RbKNaSb (P63mc)

RbKNaSb was derived from RbKNaSb (P-3m1) by relaxing it anew from a structure of space group P63mc.

Method
We optimised the atoms and lattice with plane-wave HSE06 in our DFT code, keeping the symmetry. We then ran the hybrid DSH+SOC (our DFT code) on the result. For comparison we relaxed it with r2SCAN (our DFT code).

Computing times, on virtual CPUs of a shared Intel Xeon server
Method | k-points | One run
HSE06 (our DFT code) | 5×5×2 | 1.9 min on 2 CPUs
r2SCAN (our DFT code) | 5×5×2 | 58 s on 1 CPU
TASK (VASP) | 5×5×2 | not given
DSH+SOC (our DFT code) | 3×3×1 | 3.8 min on 2 CPUs
One run is the wall time to compute the 8-atom cell from scratch, at fixed geometry with those k-points, plus any analysis of its bands, orbitals and charges, which differs between methods. One run of DSH+SOC (our DFT code) leaves out the run for its permittivity.

DSH is the doubly screened hybrid on PBE, with full exact exchange at short range, a share 1/ε∞ at long range, and a range that follows from the valence electrons' density. By the cell's electronic permittivity in r2SCAN, 1/ε∞ is 16.5%.

Structure
data_RbKNaSb
_symmetry_space_group_name_H-M 'P63mc'
_symmetry_Int_Tables_number 186
_cell_length_a 5.675
_cell_length_b 5.675
_cell_length_c 11.429
_cell_angle_alpha 90
_cell_angle_beta 90
_cell_angle_gamma 120
loop_
_atom_site_label
_atom_site_fract_x
_atom_site_fract_y
_atom_site_fract_z
Na1 0 0 0.1699
K1 0.3333 0.6667 0.3261
Rb1 0.3333 0.6667 0.0006
Sb1 0.6667 0.3333 0.1671

Stability
At 0 K, PBEsol in our DFT code finds no imaginary vibration at the zone centre. In HSE06 another structure, of space group P-3m1, lies 4 meV/atom lower.

Properties
Property | HSE06 | r2SCAN | DSH+SOC
Band gap (eV) | 0.86 | 0.77 | 1.12
Formation energy (eV/atom) | −0.483 | −0.566 | n/a
Volume per atom (Å³) | 39.84 | 39.62 | n/a
Bulk modulus (GPa) | 14 | 15 | n/a
Harmonic-mean electron mass (m_e) | n/a | 0.158 | n/a
Harmonic-mean hole mass (m_e) | n/a | 0.77 | n/a

In HSE06 the gap is direct. TASK in the program VASP disagrees on the band gap, giving 2.06 eV. PBEsol in our DFT code disagrees on the band gap, giving 0.38 eV. SCAN in the program VASP has no result, as its relaxation didn't settle in 14 steps.